Relaxed structures: NbWCN

Biaxial strain was applied to NbWCN in the (0001) plane. Positive strain is tensile. The atoms and the rest of the lattice relaxed, so that the only stress is the imposed one.

NbWCN (P3m1), +0.75% biaxial strain in the (0001) plane, relaxed in PBE (VASP):
{"group": "P3m1", "cell": {"a": 2.964, "c": 5.747}, "sites": [["C", "1a", 0, 0, 0.9879], ["N", "1a", 0, 0, 0.5109], ["Nb", "1b", "1/3", "2/3", 0.2489], ["W", "1b", "1/3", "2/3", 0.7523]]}

NbWCN (P3m1), +0.75% biaxial strain in the (0001) plane, relaxed in PBEsol (SIESTA):
{"group": "P3m1", "cell": {"a": 2.943, "c": 5.705}, "sites": [["C", "1a", 0, 0, 0.988], ["N", "1a", 0, 0, 0.5108], ["Nb", "1b", "1/3", "2/3", 0.2493], ["W", "1b", "1/3", "2/3", 0.7519]]}

NbWCN (P3m1), +1.5% biaxial strain in the (0001) plane, relaxed in PBE (VASP):
{"group": "P3m1", "cell": {"a": 2.986, "c": 5.732}, "sites": [["C", "1a", 0, 0, 0.9879], ["N", "1a", 0, 0, 0.5109], ["Nb", "1b", "1/3", "2/3", 0.2489], ["W", "1b", "1/3", "2/3", 0.7524]]}

NbWCN (P3m1), +1.5% biaxial strain in the (0001) plane, relaxed in PBEsol (SIESTA):
{"group": "P3m1", "cell": {"a": 2.965, "c": 5.69}, "sites": [["C", "1a", 0, 0, 0.9881], ["N", "1a", 0, 0, 0.5107], ["Nb", "1b", "1/3", "2/3", 0.2493], ["W", "1b", "1/3", "2/3", 0.7519]]}

NbWCN (P3m1), +2.25% biaxial strain in the (0001) plane, relaxed in PBE (VASP):
{"group": "P3m1", "cell": {"a": 3.008, "c": 5.718}, "sites": [["C", "1a", 0, 0, 0.9879], ["N", "1a", 0, 0, 0.5108], ["Nb", "1b", "1/3", "2/3", 0.2489], ["W", "1b", "1/3", "2/3", 0.7524]]}

NbWCN (P3m1), +2.25% biaxial strain in the (0001) plane, relaxed in PBEsol (SIESTA):
{"group": "P3m1", "cell": {"a": 2.987, "c": 5.676}, "sites": [["C", "1a", 0, 0, 0.9881], ["N", "1a", 0, 0, 0.5107], ["Nb", "1b", "1/3", "2/3", 0.2493], ["W", "1b", "1/3", "2/3", 0.7519]]}

NbWCN (P3m1), +2.25% biaxial strain in the (0001) plane, other dimensions held, relaxed in PBE (VASP):
{"group": "P3m1", "cell": {"a": 3.008, "c": 5.763}, "sites": [["C", "1a", 0, 0, 0.9874], ["N", "1a", 0, 0, 0.5113], ["Nb", "1b", "1/3", "2/3", 0.2487], ["W", "1b", "1/3", "2/3", 0.7525]]}

NbWCN (P3m1), +2.25% biaxial strain in the (0001) plane, other dimensions held, relaxed in PBEsol (SIESTA):
{"group": "P3m1", "cell": {"a": 2.987, "c": 5.721}, "sites": [["C", "1a", 0, 0, 0.9876], ["N", "1a", 0, 0, 0.5112], ["Nb", "1b", "1/3", "2/3", 0.2492], ["W", "1b", "1/3", "2/3", 0.752]]}
